Relaxed structures: InAl2P2Sb

In InAl2P2Sb, every Sb atom was replaced by N or As. Each began in the structure of InAl2P2Sb, and the atoms and the lattice relaxed within its symmetry.

InAl2P2N (I-4m2), relaxed in LDA (ABINIT):
{"group": "I-4m2", "cell": {"a": 3.712, "c": 14.955}, "sites": [["Al", "4e", 0, 0, 0.1985], ["In", "2b", 0, 0, 0.5], ["N", "2c", 0, 0.5, 0.25], ["P", "4f", 0, 0.5, 0.6071]]}
